Relaxed structures: InHF2

In InHF2, a fraction x of the F atoms was replaced by Cl. Every composition used one cell of 8 atoms with 4 of these sites, and the atoms and the lattice relaxed.

InHClF (Pmmm), relaxed in PBE (GPAW):
{"group": "Pmmm", "cell": {"a": 3.739, "b": 4.269, "c": 5.113}, "sites": [["Cl", "1c", 0, 0, 0.5], ["F", "1e", 0, 0.5, 0], ["H", "1b", 0.5, 0, 0], ["In", "1a", 0, 0, 0]]}

InHCl2 (P4/mmm), relaxed in PBE (GPAW):
{"group": "P4/mmm", "cell": {"a": 5.138, "c": 3.773}, "sites": [["Cl", "2f", 0, 0.5, 0], ["H", "1b", 0, 0, 0.5], ["In", "1a", 0, 0, 0]]}
